Relaxed structures: RbCuCl3

One point defect at a time was put into RbCuCl3: Cl-on-Cu antisite (4-fold site); O interstitial. The perfect cell has 30 atoms. Its lattice was held, and the atoms relaxed.

A neutral Cl-on-Cu antisite (4-fold site) in RbCuCl3 (I4/mmm), 30-atom cell, spin-polarized, relaxed in r2SCAN:
{"group": "C2/m", "cell": {"a": 9.708, "b": 30.83, "c": 6.865, "beta": 135.0}, "sites": [["Cl", "2a", 0, 0, 0], ["Cl", "4g", 0, 0.0993, 0], ["Cl", "4g", 0, 0.2412, 0], ["Cl", "4g", 0, 0.4265, 0], ["Cl", "4i", 0.2228, 0.5, 0.5443], ["Cl", "4i", 0.243, 0, 0.9209], ["Cl", "8j", 0.2276, 0.3322, 0.4537], ["Cl", "8j", 0.2436, 0.3312, 0.9991], ["Cu", "2b", 0, 0.5, 0], ["Cu", "4g", 0, 0.1697, 0], ["Cu", "4g", 0, 0.331, 0], ["Rb", "4h", 0, 0.0866, 0.5], ["Rb", "4h", 0, 0.25, 0.5], ["Rb", "4h", 0, 0.4119, 0.5]]}

A neutral O interstitial in RbCuCl3 (I4/mmm), 30-atom cell, spin-polarized, relaxed in r2SCAN:
31
Lattice="-6.8646 0 0 0 -6.8646 0 3.4323 -3.4323 15.4152" pbc="T T T"
Cl -1.91 -5.014 0.046
Cl -4.993 -1.884 0.038
Cu -0.142 -0.14 0.002
Cl -5.375 -5.357 0.444
Cl -0.064 -6.926 2.275
Rb -3.4 -6.942 2.696
Rb -0.083 -3.394 2.701
Cl -3.456 -3.449 2.966
Cl -5.301 -5.296 5.133
Cu 0.002 -6.858 5.204
Cl -1.666 -5.19 5.179
Cu -3.442 -3.436 5.17
Cl -5.195 -1.661 5.181
Cl -1.564 -1.558 5.203
Cl -3.42 -3.416 7.383
Rb -3.392 -6.833 7.719
Rb 0.027 -3.388 7.719
Cl 0.047 -6.813 8.002
Cu 0.098 -6.764 10.214
Cl 1.833 -5.027 10.175
Cu -3.358 -3.354 10.243
Cl 1.943 -8.662 10.258
Cl -1.676 -8.537 10.279
Cl -1.802 -4.917 10.259
Cl 0.168 -6.695 12.426
Rb -3.314 -6.815 12.804
Rb 0.041 -3.311 12.808
Cl -3.42 -3.413 13.185
O -1.259 -8.107 14.529
Cu 0.051 -6.813 15.075
Cl 1.669 -5.22 15.41

A neutral O interstitial in RbCuCl3 (I4/mmm), 30-atom cell, spin-polarized, relaxed in PBEsol:
31
Lattice="-6.7776 0 0 0 -6.7776 0 3.3888 -3.3888 15.176" pbc="T T T"
Cl -1.835 -4.944 0.015
Cl -4.935 -1.82 0.012
Cl -1.763 -1.772 0.039
Cu -0.137 -0.136 0.009
Cl -5.298 -5.288 0.496
Cl -0.054 -6.83 2.257
Rb -3.347 -6.86 2.668
Rb -0.087 -3.343 2.672
Cl -3.422 -3.417 2.869
Cl -5.195 -5.191 5.041
Cu 0 -6.773 5.097
Cl -1.587 -5.182 5.08
Cu -3.408 -3.402 5.065
Cl -5.186 -1.582 5.081
Cl -1.586 -1.581 5.107
Cl -3.384 -3.379 7.264
Rb -3.351 -6.751 7.59
Rb 0.022 -3.347 7.59
Cl 0.048 -6.725 7.864
Cl 1.87 -4.903 10.042
Cl -1.732 -8.505 10.122
Cl 1.869 -8.525 10.094
Cu 0.106 -6.668 10.057
Cl -1.752 -4.904 10.094
Cu -3.322 -3.318 10.087
Cl 0.174 -6.6 12.25
Rb -3.267 -6.742 12.61
Rb 0.029 -3.262 12.612
Cl -3.399 -3.395 12.969
O -1.219 -7.985 14.342
Cu 0.072 -6.704 14.88
